Relaxed structures: Ga2Al3

In Ga2Al3, one Ga atom in 16 was replaced by Li, Zn or Sn. All runs used one cell of 40 atoms, in which the atoms and the lattice relaxed.

Ga2Al3 (C2/m), relaxed in PBE:
{"group": "C2/m", "cell": {"a": 9.679, "b": 2.898, "c": 7.067, "beta": 119.6}, "sites": [["Al", "2c", 0, 0, 0.5], ["Al", "4i", 0.1014, 0.5, 0.8972], ["Ga", "4i", 0.196, 0, 0.2934]]}

Li substituting for Ga in Ga2Al3 (C2/m), 1 in 16, relaxed in PBE:
40
Lattice="-5.151 4.4443 6.0384 1.6631 6.5969 -6.0384 -9.2321 -2.9164 -0.2255" pbc="T T T"
Al -4.226 4.736 -5.543
Ga -6.739 3.943 -4.43
Ga -1.701 4.001 -4.33
Ga -2.582 6.789 -4.33
Al -9.263 3.145 -3.248
Al -4.204 3.22 -3.108
Al -5.079 5.991 -3.108
Ga -6.737 2.428 -1.925
Ga -7.607 5.183 -1.925
Ga -1.661 2.436 -1.812
Ga -2.556 5.264 -1.825
Ga -3.448 8.094 -1.812
Al -8.38 -1.149 -0.838
Al -9.266 1.615 -0.843
Al -10.145 4.396 -0.843
Al -11.007 7.168 -0.838
Al -4.219 1.719 -0.686
Al -5.085 4.465 -0.69
Al -5.954 7.211 -0.686
Al -6.786 0.899 0.493
Al -7.661 3.652 0.48
Al -8.526 6.407 0.493
Al -1.707 0.949 0.574
Al -2.593 3.725 0.584
Al -3.471 6.502 0.584
Al -4.34 9.283 0.574
Ga -9.286 0.09 1.581
Ga -10.164 2.861 1.58
Ga -11.038 5.633 1.581
Ga -5.131 2.964 1.754
Ga -5.986 5.668 1.754
Al -12.659 2.073 2.78
Al -7.642 2.143 2.913
Al -8.512 4.897 2.913
Al -2.565 2.217 2.999
Al -4.313 7.753 2.999
Ga -10.136 1.347 4.111
Ga -11.011 4.116 4.111
Li -5.959 4.189 4.166
Al -8.463 3.398 5.324

Zn substituting for Ga in Ga2Al3 (C2/m), 1 in 16, relaxed in PBE:
40
Lattice="-5.1749 4.4309 6.0732 1.6903 6.5996 -6.0732 -9.2177 -2.9119 -0.175" pbc="T T T"
Al -4.209 4.736 -5.556
Ga -6.718 3.944 -4.422
Ga -1.679 4.017 -4.347
Ga -2.551 6.778 -4.347
Al -4.195 3.22 -3.119
Al -5.068 5.985 -3.119
Al -0.026 6.057 -3.039
Ga -6.719 2.426 -1.902
Ga -7.59 5.185 -1.902
Ga -1.664 2.474 -1.82
Ga -2.542 5.263 -1.823
Ga -3.425 8.049 -1.82
Al -8.378 -1.141 -0.794
Al -9.243 1.622 -0.788
Al -10.118 4.393 -0.788
Al -10.997 7.152 -0.794
Al -4.201 1.711 -0.685
Al -5.065 4.466 -0.689
Al -5.94 7.217 -0.685
Al -6.768 0.895 0.522
Al -7.644 3.651 0.515
Al -8.511 6.41 0.522
Al -1.715 0.964 0.594
Al -2.592 3.727 0.602
Al -3.465 6.491 0.602
Al -4.335 9.256 0.594
Ga -9.284 0.098 1.637
Ga -10.154 2.858 1.642
Ga -11.028 5.617 1.637
Ga -5.122 2.947 1.756
Ga -5.984 5.676 1.756
Al -7.619 2.149 2.958
Al -2.582 2.214 3.028
Al -8.486 4.894 2.958
Al -3.474 4.968 3.033
Al -4.326 7.735 3.028
Ga -10.15 1.346 4.168
Ga -11.019 4.098 4.168
Zn -5.977 4.178 4.271
Al -8.478 3.387 5.37

Sn substituting for Ga in Ga2Al3 (C2/m), 1 in 16, relaxed in PBE:
40
Lattice="-5.1974 4.4646 6.1131 1.6894 6.6401 -6.1131 -9.2807 -2.9318 -0.197" pbc="T T T"
Al -4.248 4.765 -5.582
Ga -6.807 3.956 -4.484
Ga -1.718 4.035 -4.359
Ga -2.596 6.815 -4.359
Al -9.319 3.163 -3.231
Al -4.248 3.24 -3.165
Al -5.124 6.013 -3.165
Al 0.831 3.299 -3.035
Al -0.932 8.882 -3.035
Ga -6.76 2.445 -1.935
Ga -7.637 5.22 -1.935
Ga -1.698 2.602 -1.81
Ga -2.554 5.3 -1.812
Ga -3.403 8 -1.81
Al -8.382 -1.092 -0.761
Al -9.277 1.653 -0.792
Al -10.152 4.423 -0.792
Al -10.996 7.183 -0.761
Al -4.197 1.709 -0.739
Al -5.088 4.499 -0.735
Al -5.962 7.295 -0.739
Al -6.798 0.908 0.51
Al -7.663 3.686 0.503
Al -8.55 6.456 0.51
Al -2.613 3.761 0.619
Al -3.486 6.525 0.619
Al -1.772 0.989 0.664
Al -4.39 9.277 0.664
Ga -9.38 0.086 1.631
Ga -10.216 2.879 1.604
Ga -5.12 2.919 1.639
Ga -11.136 5.646 1.631
Ga -6.022 5.775 1.639
Al -12.644 2.112 2.868
Al -7.749 2.104 2.912
Al -8.641 4.931 2.912
Ga -10.197 1.349 4.199
Ga -11.079 4.143 4.199
Sn -6.001 4.211 4.218
Al -8.606 3.388 5.444
